Relaxed structures: Ga3AlP4

In Ga3AlP4, one P atom in 16 (next to 4 Ga) was replaced by N, S or Ge. All runs used one cell of 32 atoms, in which the atoms and the lattice relaxed.

N substituting for P (next to 4 Ga) in Ga3AlP4 (Amm2), 1 in 16, relaxed in PBE (VASP):
{"group": "Cmm2", "cell": {"a": 7.717, "b": 15.407, "c": 10.873}, "sites": [["Al", "4c", 0.25, 0.25, 0.9995], ["Al", "4d", 0.2494, 0, 0.5004], ["Ga", "4c", 0.25, 0.25, 0.5047], ["Ga", "4d", 0.2222, 0.5, 0.9849], ["Ga", "4e", 0, 0.1216, 0.2429], ["Ga", "4e", 0, 0.1263, 0.7493], ["Ga", "4e", 0, 0.3737, 0.2513], ["Ga", "4e", 0, 0.3901, 0.7664], ["N", "2b", 0, 0.5, 0.8753], ["P", "2a", 0, 0, 0.3746], ["P", "2a", 0, 0, 0.8752], ["P", "2b", 0, 0.5, 0.376], ["P", "4e", 0, 0.2463, 0.3751], ["P", "4e", 0, 0.2543, 0.8754], ["P", "8f", 0.2444, 0.377, 0.1196], ["P", "8f", 0.2445, 0.3775, 0.6302]]}

S substituting for P (next to 4 Ga) in Ga3AlP4 (Amm2), 1 in 16, relaxed in PBE (VASP):
{"group": "Cmm2", "cell": {"a": 7.861, "b": 15.6, "c": 10.936}, "sites": [["Al", "4c", 0.25, 0.25, 0.9998], ["Al", "4d", 0.2496, 0, 0.4987], ["Ga", "4c", 0.25, 0.25, 0.4999], ["Ga", "4d", 0.2398, 0, 0.004], ["Ga", "4e", 0, 0.1248, 0.2495], ["Ga", "4e", 0, 0.1257, 0.7495], ["Ga", "4e", 0, 0.3709, 0.7447], ["Ga", "4e", 0, 0.375, 0.2505], ["P", "2a", 0, 0, 0.3755], ["P", "2a", 0, 0, 0.8736], ["P", "2b", 0, 0.5, 0.3762], ["P", "4e", 0, 0.2498, 0.3759], ["P", "4e", 0, 0.2503, 0.877], ["P", "8f", 0.2489, 0.1242, 0.625], ["P", "8f", 0.2495, 0.3742, 0.1252], ["S", "2b", 0, 0.5, 0.875]]}

Ge substituting for P (next to 4 Ga) in Ga3AlP4 (Amm2), 1 in 16, relaxed in PBE (VASP):
{"group": "Cmm2", "cell": {"a": 7.76, "b": 15.654, "c": 11.1}, "sites": [["Al", "4c", 0.25, 0.25, 0.9987], ["Al", "4d", 0.2496, 0.5, 0.5004], ["Ga", "4c", 0.25, 0.25, 0.499], ["Ga", "4d", 0.2472, 0, 0.007], ["Ga", "4e", 0, 0.1247, 0.7494], ["Ga", "4e", 0, 0.1261, 0.2534], ["Ga", "4e", 0, 0.372, 0.7474], ["Ga", "4e", 0, 0.3754, 0.2501], ["Ge", "2b", 0, 0.5, 0.8705], ["P", "2a", 0, 0, 0.3757], ["P", "2a", 0, 0, 0.8742], ["P", "2b", 0, 0.5, 0.375], ["P", "4e", 0, 0.2482, 0.8742], ["P", "4e", 0, 0.2514, 0.3751], ["P", "8f", 0.2479, 0.1263, 0.1262], ["P", "8f", 0.249, 0.1257, 0.6226]]}
